Relaxed structures: La4Ti3O12

In La4Ti3O12, one Ti atom in 6 (site 2 of 2) was replaced by In or Bi. All runs used one cell of 38 atoms, in which the atoms and the lattice relaxed.

La4Ti3O12 (R-3), relaxed in r2SCAN+D3(BJ):
{"group": "R-3", "cell": {"a": 5.545, "c": 26.097}, "sites": [["La", "6c", 0, 0, 0.1339], ["La", "6c", 0, 0, 0.2877], ["O", "18f", 0.0007, 0.4428, 0.708], ["O", "18f", 0.0065, 0.4377, 0.8776], ["Ti", "3a", 0, 0, 0], ["Ti", "6c", 0, 0, 0.4246]]}

La4Ti3O12 (R-3), relaxed in HISS:
{"group": "R-3", "cell": {"a": 5.529, "c": 26.093}, "sites": [["La", "6c", 0, 0, 0.1345], ["La", "6c", 0, 0, 0.2875], ["O", "18f", 0.0014, 0.5575, 0.7078], ["O", "18f", 0.0045, 0.5675, 0.8781], ["Ti", "3a", 0, 0, 0], ["Ti", "6c", 0, 0, 0.4242]]}

In substituting for Ti (site 2 of 2) in La4Ti3O12 (R-3), 1 in 6, spin-polarized, relaxed in r2SCAN:
38
Lattice="-2.8041 4.8568 0 2.8041 4.8568 0 0 -3.2379 -17.5039" pbc="T T T"
Ti 0 6.476 -17.466
O -0.352 -1.627 -16.373
O 1.585 0.509 -16.373
O -1.233 1.119 -16.373
La 0 3.238 -16.251
Ti 0 0 -15.079
O 0.388 1.641 -14.27
O -1.577 3.7 -14.27
O 1.189 4.372 -14.27
La 0 6.476 -13.974
La 0 3.238 -12.262
O -1.227 1.156 -11.953
O 2.417 3.216 -11.953
O -1.19 5.341 -11.953
Ti 0 0 -11.153
La 0 6.476 -9.96
O 0.341 1.628 -9.846
O -1.565 3.747 -9.846
O 1.224 4.339 -9.846
Ti 0 3.238 -8.777
O -1.223 2.137 -7.695
O 1.565 2.729 -7.695
O -0.341 4.848 -7.695
La 0 0 -7.575
Ti 0 6.476 -6.389
O 1.207 1.12 -5.571
O -2.438 3.251 -5.571
O 1.23 5.343 -5.571
La 0 3.238 -5.313
La 0 0 -3.571
O -0.986 2.13 -3.272
O 1.452 2.938 -3.272
O -0.467 4.645 -3.272
In 0 6.476 -2.365
La 0 3.238 -1.153
O 1.257 5.312 -1.033
O -1.636 5.969 -1.033
O 0.379 8.146 -1.033

In substituting for Ti (site 2 of 2) in La4Ti3O12 (R-3), 1 in 6, spin-polarized, relaxed in PBEsol:
38
Lattice="-2.7913 4.8347 0 2.7913 4.8347 0 0 -3.2231 -17.2977" pbc="T T T"
Ti 0 6.446 -17.261
O -0.358 -1.618 -16.172
O 1.58 0.499 -16.172
O -1.222 1.119 -16.172
La 0 3.223 -16.064
Ti 0 0 -14.898
O 0.393 1.644 -14.094
O -1.564 3.672 -14.094
O 1.171 4.353 -14.094
La 0 6.446 -13.817
La 0 3.223 -12.121
O -1.227 1.161 -11.821
O 2.399 3.192 -11.821
O -1.173 5.316 -11.821
Ti 0 0 -11.028
La 0 6.446 -9.849
O 0.347 1.616 -9.733
O -1.565 3.726 -9.733
O 1.218 4.327 -9.733
Ti 0 3.223 -8.674
O -1.217 2.117 -7.6
O 1.566 2.722 -7.6
O -0.349 4.83 -7.6
La 0 0 -7.478
Ti 0 6.446 -6.309
O 1.191 1.121 -5.495
O -2.416 3.243 -5.495
O 1.226 5.306 -5.495
La 0 3.223 -5.242
La 0 0 -3.515
O -0.951 2.101 -3.235
O 1.448 2.961 -3.235
O -0.497 4.608 -3.235
In 0 6.446 -2.374
La 0 3.223 -1.157
O 1.244 5.282 -1.023
O -1.631 5.951 -1.023
O 0.386 8.106 -1.023

In substituting for Ti (site 2 of 2) in La4Ti3O12 (R-3), 1 in 6, spin-polarized, relaxed in r2SCAN+D3(BJ):
38
Lattice="-2.7954 4.8418 0 2.7954 4.8418 0 0 -3.2279 -17.4243" pbc="T T T"
Ti 0 6.456 -17.388
O -0.345 -1.62 -16.297
O 1.575 0.511 -16.297
O -1.23 1.109 -16.297
La 0 3.228 -16.179
Ti 0 0 -15.008
O 0.38 1.641 -14.201
O -1.565 3.692 -14.201
O 1.184 4.351 -14.201
La 0 6.456 -13.913
La 0 3.228 -12.205
O -1.231 1.148 -11.903
O 2.416 3.202 -11.903
O -1.186 5.333 -11.903
Ti 0 0 -11.106
La 0 6.456 -9.915
O 0.334 1.621 -9.802
O -1.559 3.742 -9.802
O 1.225 4.321 -9.802
Ti 0 3.228 -8.737
O -1.224 2.136 -7.657
O 1.558 2.714 -7.657
O -0.334 4.834 -7.657
La 0 0 -7.541
Ti 0 6.456 -6.355
O 1.204 1.108 -5.539
O -2.438 3.245 -5.539
O 1.234 5.331 -5.539
La 0 3.228 -5.295
La 0 0 -3.549
O -0.983 2.133 -3.261
O 1.44 2.925 -3.261
O -0.457 4.627 -3.261
In 0 6.456 -2.364
La 0 3.228 -1.142
O 1.255 5.301 -1.032
O -1.627 5.946 -1.032
O 0.372 8.12 -1.032

Bi substituting for Ti (site 2 of 2) in La4Ti3O12 (R-3), 1 in 6, spin-polarized, relaxed in r2SCAN:
38
Lattice="-2.8265 4.8957 0 2.8265 4.8957 0 0 -3.2638 -17.4978" pbc="T T T"
Ti 0 6.528 -17.417
O -0.369 -1.649 -16.334
O 1.612 0.505 -16.334
O -1.243 1.143 -16.334
La 0 3.264 -16.22
Ti 0 0 -15.05
O 0.403 1.648 -14.249
O -1.601 3.723 -14.249
O 1.198 4.42 -14.249
La 0 6.528 -13.963
La 0 3.264 -12.254
O -1.226 1.171 -11.944
O 2.425 3.248 -11.944
O -1.199 5.372 -11.944
Ti 0 0 -11.157
La 0 6.528 -9.97
O 0.357 1.644 -9.849
O -1.581 3.764 -9.849
O 1.224 4.383 -9.849
Ti 0 3.264 -8.786
O -1.222 2.14 -7.712
O 1.585 2.767 -7.712
O -0.362 4.884 -7.712
La 0 0 -7.603
Ti 0 6.528 -6.424
O 1.223 1.154 -5.595
O -2.438 3.26 -5.595
O 1.216 5.378 -5.595
La 0 3.264 -5.309
La 0 0 -3.657
O -0.909 2.091 -3.267
O 1.47 3.063 -3.267
O -0.561 4.637 -3.267
Bi 0 6.528 -2.467
La 0 3.264 -1.146
O 1.248 5.331 -0.979
O -1.66 6.045 -0.979
O 0.412 8.207 -0.979

Bi substituting for Ti (site 2 of 2) in La4Ti3O12 (R-3), 1 in 6, spin-polarized, relaxed in PBEsol:
38
Lattice="-2.8117 4.87 0 2.8117 4.87 0 0 -3.2467 -17.3094" pbc="T T T"
Ti 0 6.493 -17.232
O -0.371 -1.637 -16.151
O 1.603 0.497 -16.151
O -1.232 1.14 -16.151
La 0 3.247 -16.045
Ti 0 0 -14.883
O 0.407 1.65 -14.087
O -1.586 3.693 -14.087
O 1.179 4.397 -14.087
La 0 6.493 -13.819
La 0 3.247 -12.131
O -1.225 1.176 -11.821
O 2.406 3.221 -11.821
O -1.18 5.343 -11.821
Ti 0 0 -11.042
La 0 6.493 -9.871
O 0.362 1.63 -9.743
O -1.581 3.742 -9.743
O 1.219 4.368 -9.743
Ti 0 3.247 -8.695
O -1.215 2.121 -7.623
O 1.582 2.758 -7.623
O -0.368 4.862 -7.623
La 0 0 -7.518
Ti 0 6.493 -6.352
O 1.206 1.149 -5.525
O -2.42 3.251 -5.525
O 1.214 5.34 -5.525
La 0 3.247 -5.265
La 0 0 -3.616
O -0.879 2.085 -3.235
O 1.445 3.066 -3.235
O -0.566 4.588 -3.235
Bi 0 6.493 -2.465
La 0 3.247 -1.134
O 1.234 5.3 -0.969
O -1.65 6.021 -0.969
O 0.416 8.158 -0.969

Bi substituting for Ti (site 2 of 2) in La4Ti3O12 (R-3), 1 in 6, spin-polarized, relaxed in r2SCAN+D3(BJ):
38
Lattice="-2.8189 4.8825 0 2.8189 4.8825 0 0 -3.255 -17.3995" pbc="T T T"
Ti 0 6.51 -17.326
O -0.362 -1.642 -16.246
O 1.603 0.507 -16.246
O -1.241 1.134 -16.246
La 0 3.255 -16.136
Ti 0 0 -14.965
O 0.395 1.648 -14.167
O -1.59 3.716 -14.167
O 1.194 4.401 -14.167
La 0 6.51 -13.888
La 0 3.255 -12.186
O -1.23 1.165 -11.881
O 2.425 3.235 -11.881
O -1.195 5.365 -11.881
Ti 0 0 -11.097
La 0 6.51 -9.912
O 0.351 1.638 -9.793
O -1.576 3.76 -9.793
O 1.225 4.367 -9.793
Ti 0 3.255 -8.735
O -1.222 2.138 -7.663
O 1.578 2.755 -7.663
O -0.356 4.872 -7.663
La 0 0 -7.554
Ti 0 6.51 -6.379
O 1.221 1.143 -5.552
O -2.439 3.254 -5.552
O 1.218 5.368 -5.552
La 0 3.255 -5.283
La 0 0 -3.616
O -0.9 2.093 -3.249
O 1.456 3.057 -3.249
O -0.557 4.615 -3.249
Bi 0 6.51 -2.473
La 0 3.255 -1.136
O 1.247 5.325 -0.984
O -1.65 6.022 -0.984
O 0.403 8.183 -0.984

Bi substituting for Ti (site 2 of 2) in La4Ti3O12 (R-3), 1 in 6, spin-polarized, relaxed in HSE06:
38
Lattice="-2.8161 4.8777 0 2.8161 4.8777 0 0 -3.2518 -17.5029" pbc="T T T"
Ti 0 6.504 -17.414
O -0.374 -1.646 -16.333
O 1.612 0.499 -16.333
O -1.238 1.147 -16.333
La 0 3.252 -16.215
Ti 0 0 -15.057
O 0.407 1.636 -14.255
O -1.603 3.707 -14.255
O 1.195 4.412 -14.255
La 0 6.504 -13.967
La 0 3.252 -12.268
O -1.213 1.17 -11.938
O 2.41 3.242 -11.938
O -1.196 5.344 -11.938
Ti 0 0 -11.156
La 0 6.504 -9.981
O 0.361 1.639 -9.846
O -1.577 3.745 -9.846
O 1.216 4.371 -9.846
Ti 0 3.252 -8.791
O -1.214 2.128 -7.72
O 1.58 2.763 -7.72
O -0.366 4.865 -7.72
La 0 0 -7.614
Ti 0 6.504 -6.44
O 1.217 1.159 -5.613
O -2.421 3.244 -5.613
O 1.203 5.352 -5.613
La 0 3.252 -5.306
La 0 0 -3.692
O -0.92 2.071 -3.266
O 1.482 3.045 -3.266
O -0.562 4.639 -3.266
Bi 0 6.504 -2.442
La 0 3.252 -1.156
O 1.241 5.303 -0.964
O -1.66 6.029 -0.964
O 0.419 8.178 -0.964

Bi substituting for Ti (site 2 of 2) in La4Ti3O12 (R-3), 1 in 6, spin-polarized, relaxed in HISS:
38
Lattice="-2.8079 4.8634 0 2.8079 4.8634 0 0 -3.2423 -17.4367" pbc="T T T"
Ti 0 6.485 -17.356
O -0.359 -1.637 -16.279
O 1.597 0.508 -16.279
O -1.239 1.129 -16.279
La 0 3.242 -16.159
Ti 0 0 -15.006
O 0.392 1.632 -14.206
O -1.591 3.708 -14.206
O 1.199 4.387 -14.206
La 0 6.485 -13.907
La 0 3.242 -12.227
O -1.218 1.153 -11.893
O 2.419 3.232 -11.893
O -1.201 5.342 -11.893
Ti 0 0 -11.111
La 0 6.485 -9.94
O 0.344 1.635 -9.808
O -1.564 3.748 -9.808
O 1.22 4.344 -9.808
Ti 0 3.242 -8.756
O -1.219 2.136 -7.687
O 1.568 2.74 -7.687
O -0.349 4.851 -7.687
La 0 0 -7.576
Ti 0 6.485 -6.412
O 1.221 1.142 -5.587
O -2.429 3.235 -5.587
O 1.208 5.35 -5.587
La 0 3.242 -5.278
La 0 0 -3.663
O -0.932 2.074 -3.252
O 1.478 3.019 -3.252
O -0.546 4.634 -3.252
Bi 0 6.485 -2.439
La 0 3.242 -1.146
O 1.247 5.301 -0.969
O -1.648 5.996 -0.969
O 0.401 8.156 -0.969
